Relaxed structures: GeSi5N8

In GeSi5N8, one N atom in 16 (site 7 of 8) was replaced by C, O or S. All runs used one cell of 28 atoms, in which the atoms and the lattice relaxed.

C substituting for N (site 7 of 8) in GeSi5N8 (Pm), 1 in 16, spin-polarized, relaxed in PBEsol (VASP):
28
Lattice="0 -5.9144 0 7.7229 0 0.0135 3.8731 2.9572 6.6979" pbc="T T T"
N 5.289 -2.947 0.196
N 5.289 -0.01 0.196
Si 5.22 -4.436 1.146
Si 5.307 -1.479 1.173
Ge 2.262 -1.479 1.546
Ge 2.205 -4.436 1.559
N 1.329 -2.941 2.043
N 1.329 -0.017 2.043
N 6.68 -1.479 2.247
N 3.889 -4.436 2.256
C 6.651 -4.436 2.257
N 3.946 -1.479 2.256
Si 7.485 -2.92 2.779
Si 7.485 -0.038 2.779
Si 4.108 -1.479 3.985
Si 4.097 1.479 3.98
N 4.915 -2.962 4.482
N 7.747 -2.928 4.494
N 4.915 0.004 4.482
N 7.747 -0.03 4.494
N 10.218 -1.479 4.701
N 10.206 1.479 4.698
Si 9.36 -2.957 5.154
Si 9.36 -0.001 5.154
Si 6.34 -2.955 5.505
Si 6.34 -0.002 5.505
N 6.303 -1.479 6.431
N 6.321 1.479 6.418

O substituting for N (site 7 of 8) in GeSi5N8 (Pm), 1 in 16, relaxed in PBEsol (VASP):
28
Lattice="0 -5.8939 0 7.7373 0 -0.0381 3.8355 2.947 6.6702" pbc="T T T"
N 5.328 -2.949 0.177
N 5.328 0.002 0.177
Si 5.219 -4.42 1.115
Si 5.264 -1.473 1.141
Ge 2.21 -4.42 1.534
Ge 2.228 -1.473 1.531
N 1.282 -2.943 2.01
N 1.282 -0.004 2.01
N 3.917 -4.42 2.241
O 6.646 -4.42 2.192
N 3.923 -1.473 2.234
N 6.638 -1.473 2.204
Si 7.495 -2.88 2.725
Si 7.495 -0.067 2.725
Si 4.083 -1.473 3.964
Si 4.073 1.473 3.978
N 7.726 -2.946 4.429
N 7.726 -0.001 4.429
N 4.889 -2.95 4.464
N 4.889 0.003 4.464
N 10.199 -1.473 4.623
N 10.194 1.473 4.631
Si 9.344 -2.944 5.092
Si 9.344 -0.003 5.092
Si 6.325 -2.948 5.457
Si 6.325 0.001 5.457
N 6.323 -1.473 6.378
N 6.322 1.473 6.376

S substituting for N (site 7 of 8) in GeSi5N8 (Pm), 1 in 16, relaxed in PBEsol (VASP):
28
Lattice="0 -5.9593 0 7.9155 0 0.0599 4.0085 2.9797 6.7253" pbc="T T T"
N 5.271 -2.953 0.202
N 5.271 -0.026 0.202
Si 5.145 -4.469 1.064
Si 5.369 -1.49 1.191
Ge 2.288 -4.469 1.588
Ge 2.419 -1.49 1.599
S 7.09 -4.469 1.893
N 1.521 -2.939 2.162
N 6.815 -1.49 2.162
N 1.521 -0.041 2.162
N 4 -4.469 2.321
N 4.085 -1.49 2.336
Si 7.873 -2.683 2.859
Si 7.873 -0.297 2.859
Si 4.204 -1.49 4.076
Si 4.194 1.49 4.06
N 5.025 -2.986 4.566
N 7.933 -3.005 4.55
N 5.025 0.006 4.566
N 7.933 0.026 4.55
N 10.465 -1.49 4.806
N 10.468 1.49 4.798
Si 9.575 -2.989 5.193
Si 9.575 0.009 5.193
Si 6.498 -2.99 5.547
Si 6.498 0.01 5.547
N 6.521 -1.49 6.458
N 6.481 1.49 6.482
